Relaxed structures: Sb

The crystal structure of Sb was changed from Pm-3m to Im-3m, P63/mmc or R-3m. The composition was held, and the atoms and the lattice relaxed within each structure's symmetry.

Sb (Im-3m), unstable to distortion according to a learned potential, relaxed in PBE (Quantum ESPRESSO):
{"group": "Im-3m", "cell": {"a": 3.791}, "sites": [["Sb", "2a", 0, 0, 0]]}

Sb (P63/mmc), unstable to distortion according to a learned potential, relaxed in PBE (Quantum ESPRESSO):
{"group": "P6_3/mmc", "cell": {"a": 3.458, "c": 5.31}, "sites": [["Sb", "2c", "1/3", "2/3", 0.25]]}
